Zn2PbSiN4 (Pm)

This crystal was built from Zn2SnSiN4 (Pm; itself made from GaAlN2 by substitution) by replacing Sn by Pb.

How was it computed?
Structure relaxed by r2SCAN in the program VASP. Also run on that structure: the hybrid HSE06 (VASP). Relaxed separately: PBEsol (Quantum ESPRESSO).

Computing times, on virtual CPUs of a shared Intel Xeon server
Method | k-points | One run
r2SCAN (VASP) | 5×8×5 | not given
PBEsol (Quantum ESPRESSO) | 5×8×5 | 3.1 min on 4 CPUs
revTPSS (VASP) | 5×8×5 | not given
HSE06 (VASP) | 3×5×3 | not given
HSE12 (VASP) | 3×5×3 | not given
One run is the wall time to compute the 8-atom cell from scratch, at fixed geometry with those k-points, plus any analysis of its bands, orbitals and charges, which differs between methods.

Spin-orbit coupling is left out of the properties listed below, though the crystal holds Pb.

Where are the atoms?
data_Zn2PbSiN4
_symmetry_space_group_name_H-M 'Pm'
_symmetry_Int_Tables_number 6
_cell_length_a 5.354
_cell_length_b 3.227
_cell_length_c 5.892
_cell_angle_alpha 90
_cell_angle_beta 90.79
_cell_angle_gamma 90
loop_
_atom_site_label
_atom_site_fract_x
_atom_site_fract_y
_atom_site_fract_z
N1 0.1138 0 0.7045
N2 0.6737 0 0.9756
N3 0.0904 0.5 0.1172
N4 0.6162 0.5 0.5144
Si1 0.0033 0 0.9732
Zn1 0.4827 0 0.6649
Zn2 0.9833 0.5 0.5432
Pb1 0.5094 0.5 0.1736

Si has 4 N at 1.70 to 1.88 Å; Pb has 4 N at 2.08 to 2.26 Å.

What does the calculation predict?
Property | Method and value
Band gap (eV) | r2SCAN gives 0.00, HSE06 gives 0.39, PBEsol gives 0.00
Formation energy (eV/atom) | r2SCAN gives −0.126, PBEsol gives −0.083
Volume per atom (Å³) | r2SCAN gives 12.72, PBEsol gives 12.54
Bulk modulus (GPa) | PBEsol gives 120
Shear modulus (GPa) | PBEsol gives 54
Debye temperature from elasticity (K) | PBEsol gives 399

It has no band gap in r2SCAN. The hybrid HSE12 in the program VASP disagrees on the band gap, giving 0.74 eV.

What is known of its stability?
At 0 K, PBEsol finds no imaginary vibration at the zone centre.